Relaxed structures: Ni3In2Se2

Biaxial strain was applied to Ni3In2Se2 in the (11-20) plane. Positive strain is tensile. The atoms and the rest of the lattice relaxed, so that the only stress is the imposed one.

Ni3In2Se2 (R-3m), -0.75% biaxial strain in the (11-20) plane, relaxed in r2SCAN:
{"group": "C2/m", "cell": {"a": 9.314, "b": 5.456, "c": 5.62, "beta": 123.53}, "sites": [["In", "2a", 0, 0, 0], ["In", "2d", 0, 0.5, 0.5], ["Ni", "2c", 0, 0, 0.5], ["Ni", "4f", 0.25, 0.25, 0.5], ["Se", "4i", 0.2161, 0.5, 0.1506]]}

Ni3In2Se2 (R-3m), -0.75% biaxial strain in the (11-20) plane, relaxed in PBEsol:
{"group": "C2/m", "cell": {"a": 9.194, "b": 5.387, "c": 5.574, "beta": 123.35}, "sites": [["In", "2a", 0, 0, 0], ["In", "2d", 0, 0.5, 0.5], ["Ni", "2c", 0, 0, 0.5], ["Ni", "4f", 0.25, 0.25, 0.5], ["Se", "4i", 0.2139, 0.5, 0.1442]]}

Ni3In2Se2 (R-3m), -0.75% biaxial strain in the (11-20) plane, relaxed in r2SCAN+rVV10:
{"group": "C2/m", "cell": {"a": 9.253, "b": 5.421, "c": 5.588, "beta": 123.5}, "sites": [["In", "2a", 0, 0, 0], ["In", "2d", 0, 0.5, 0.5], ["Ni", "2c", 0, 0, 0.5], ["Ni", "4f", 0.25, 0.25, 0.5], ["Se", "4i", 0.2151, 0.5, 0.1476]]}

Ni3In2Se2 (R-3m), -1.5% biaxial strain in the (11-20) plane, relaxed in r2SCAN:
{"group": "C2/m", "cell": {"a": 9.243, "b": 5.498, "c": 5.578, "beta": 123.53}, "sites": [["In", "2a", 0, 0, 0], ["In", "2d", 0, 0.5, 0.5], ["Ni", "2c", 0, 0, 0.5], ["Ni", "4f", 0.25, 0.25, 0.5], ["Se", "4i", 0.2148, 0.5, 0.1491]]}

Ni3In2Se2 (R-3m), -1.5% biaxial strain in the (11-20) plane, relaxed in PBEsol:
{"group": "C2/m", "cell": {"a": 9.124, "b": 5.429, "c": 5.532, "beta": 123.35}, "sites": [["In", "2a", 0, 0, 0], ["In", "2d", 0, 0.5, 0.5], ["Ni", "2c", 0, 0, 0.5], ["Ni", "4f", 0.25, 0.25, 0.5], ["Se", "4i", 0.2125, 0.5, 0.1427]]}

Ni3In2Se2 (R-3m), -1.5% biaxial strain in the (11-20) plane, relaxed in r2SCAN+rVV10:
{"group": "C2/m", "cell": {"a": 9.183, "b": 5.462, "c": 5.546, "beta": 123.5}, "sites": [["In", "2a", 0, 0, 0], ["In", "2d", 0, 0.5, 0.5], ["Ni", "2c", 0, 0, 0.5], ["Ni", "4f", 0.25, 0.25, 0.5], ["Se", "4i", 0.2138, 0.5, 0.1461]]}

Ni3In2Se2 (R-3m), -1.5% biaxial strain in the (11-20) plane, relaxed in HSE06:
{"group": "C2/m", "cell": {"a": 9.283, "b": 5.512, "c": 5.566, "beta": 123.78}, "sites": [["In", "2a", 0, 0, 0], ["In", "2d", 0, 0.5, 0.5], ["Ni", "2c", 0, 0, 0.5], ["Ni", "4f", 0.25, 0.25, 0.5], ["Se", "4i", 0.216, 0.5, 0.1525]]}

Ni3In2Se2 (R-3m), -2.25% biaxial strain in the (11-20) plane, relaxed in r2SCAN:
{"group": "C2/m", "cell": {"a": 9.173, "b": 5.543, "c": 5.535, "beta": 123.53}, "sites": [["In", "2a", 0, 0, 0], ["In", "2d", 0, 0.5, 0.5], ["Ni", "2c", 0, 0, 0.5], ["Ni", "4f", 0.25, 0.25, 0.5], ["Se", "4i", 0.2135, 0.5, 0.1477]]}

Ni3In2Se2 (R-3m), -2.25% biaxial strain in the (11-20) plane, relaxed in PBEsol:
{"group": "C2/m", "cell": {"a": 9.055, "b": 5.475, "c": 5.489, "beta": 123.35}, "sites": [["In", "2a", 0, 0, 0], ["In", "2d", 0, 0.5, 0.5], ["Ni", "2c", 0, 0, 0.5], ["Ni", "4f", 0.25, 0.25, 0.5], ["Se", "4i", 0.211, 0.5, 0.1413]]}

Ni3In2Se2 (R-3m), -2.25% biaxial strain in the (11-20) plane, relaxed in r2SCAN+rVV10:
{"group": "C2/m", "cell": {"a": 9.113, "b": 5.505, "c": 5.503, "beta": 123.5}, "sites": [["In", "2a", 0, 0, 0], ["In", "2d", 0, 0.5, 0.5], ["Ni", "2c", 0, 0, 0.5], ["Ni", "4f", 0.25, 0.25, 0.5], ["Se", "4i", 0.2125, 0.5, 0.1447]]}

Ni3In2Se2 (R-3m), -2.25% biaxial strain in the (11-20) plane, relaxed in HSE06:
{"group": "C2/m", "cell": {"a": 9.212, "b": 5.551, "c": 5.523, "beta": 123.78}, "sites": [["In", "2a", 0, 0, 0], ["In", "2d", 0, 0.5, 0.5], ["Ni", "2c", 0, 0, 0.5], ["Ni", "4f", 0.25, 0.25, 0.5], ["Se", "4i", 0.2146, 0.5, 0.1509]]}

Ni3In2Se2 (R-3m), -2.25% biaxial strain in the (11-20) plane, other dimensions held, relaxed in r2SCAN:
{"group": "C2/m", "cell": {"a": 9.173, "b": 5.418, "c": 5.535, "beta": 123.53}, "sites": [["In", "2a", 0, 0, 0], ["In", "2d", 0, 0.5, 0.5], ["Ni", "2c", 0, 0, 0.5], ["Ni", "4f", 0.25, 0.25, 0.5], ["Se", "4i", 0.2137, 0.5, 0.1447]]}

Ni3In2Se2 (R-3m), -2.25% biaxial strain in the (11-20) plane, other dimensions held, relaxed in PBEsol:
{"group": "C2/m", "cell": {"a": 9.055, "b": 5.348, "c": 5.489, "beta": 123.35}, "sites": [["In", "2a", 0, 0, 0], ["In", "2d", 0, 0.5, 0.5], ["Ni", "2c", 0, 0, 0.5], ["Ni", "4f", 0.25, 0.25, 0.5], ["Se", "4i", 0.2114, 0.5, 0.1381]]}

Ni3In2Se2 (R-3m), -2.25% biaxial strain in the (11-20) plane, other dimensions held, relaxed in r2SCAN+rVV10:
{"group": "C2/m", "cell": {"a": 9.113, "b": 5.383, "c": 5.503, "beta": 123.5}, "sites": [["In", "2a", 0, 0, 0], ["In", "2d", 0, 0.5, 0.5], ["Ni", "2c", 0, 0, 0.5], ["Ni", "4f", 0.25, 0.25, 0.5], ["Se", "4i", 0.2128, 0.5, 0.1418]]}

Ni3In2Se2 (R-3m), -2.25% biaxial strain in the (11-20) plane, other dimensions held, relaxed in HSE06:
{"group": "C2/m", "cell": {"a": 9.212, "b": 5.441, "c": 5.523, "beta": 123.78}, "sites": [["In", "2a", 0, 0, 0], ["In", "2d", 0, 0.5, 0.5], ["Ni", "2c", 0, 0, 0.5], ["Ni", "4f", 0.25, 0.25, 0.5], ["Se", "4i", 0.2149, 0.5, 0.1485]]}
